Computed properties of BaSr2La (P4/mmm)

This crystal was built from BaCa2La (P4/mmm) by replacing Ca by Sr.

Our DFT code relaxed the cell in PBEsol, with our DFT code's soft PAW datasets, plane waves to 420 eV, Gaussian smearing of 0.1 eV. A copy was also relaxed with the machine-learned potential PET-OMAD-S.

Computing times, on virtual CPUs of a shared AMD EPYC server
Method | k-points | One run
PBEsol (our DFT code) | 9×9×4 | 18 s on 1 CPU
r2SCAN (our DFT code) | 9×9×4 | 24 s on 1 CPU
MS1 (VASP) | 9×9×4 | not given
HSE06 (our DFT code) | 7×7×3 | 34 s on 2 CPUs
PET-OMAD-S | n/a | under 1 s on 1 CPU
One run is the wall time to compute the 4-atom cell from scratch, at fixed geometry with those k-points, plus any analysis of its bands, orbitals and charges, which differs between methods.

The plasma energy is the unscreened one, from the bands' slopes on the Fermi surface, which was sampled on a fine grid of its own, and not on the k-mesh. It is not the plasmon's energy, which is shifted by transitions between bands. Among metals that have been measured, Drude fits to optical data mostly come within 10% of such values for simple and noble metals. They are up to about 40% lower for transition metals and their compounds, and lower still for strongly correlated ones. The mean over directions is a root mean square. The product ρλ of resistivity and mean free path follows from the Fermi surface alone, which was sampled on a fine grid of its own, and not on the k-mesh. It assumes one mean free path λ for all electrons, and gives neither ρ nor λ by itself. The smaller it is, the less resistivity a thin film's or wire's surfaces add. As a guide to real films it is rough: among metals that have been measured, fits to resistivity against thickness match it for some, and are larger for most, at times tenfold. The mean over directions is a harmonic one, and can be far from the value in any one direction: here the values in the basal plane and along c differ by a factor of up to 2.1.

Method | Formation energy (eV/atom) | Volume per atom (Å³) | Drude plasma energy (mean over directions), in eV | Resistivity times mean free path, ρλ (mean over directions), in 10⁻¹⁶ Ω m²
PBEsol | 0.129 | 48.25 | 2.14 | 30.6
PET-OMAD-S | 0.190 | 47.06 | n/a | n/a

It has no band gap in PBEsol. It has none in HSE06 either. MS1 in the program VASP disagrees on the volume per atom, giving 53.64 Å³. r2SCAN in our DFT code disagrees on the volume per atom, giving 52.58 Å³.

At 0 K, PBEsol finds an imaginary vibration in a supercell of 72 atoms, which may only come from too few k-points, though local-orbital BLYP in the program SIESTA finds no imaginary vibration at the zone centre. In PBEsol it is unstable against its elements.

The crystal is tetragonal (P4/mmm). Its primitive cell in extended XYZ format, in Å:
4
Lattice="4.3626 0 0 0 4.3626 0 0 0 10.1406" pbc="T T T"
Sr 2.181 2.181 2.81
Sr 2.181 2.181 7.331
Ba 0 0 0
La 0 0 5.07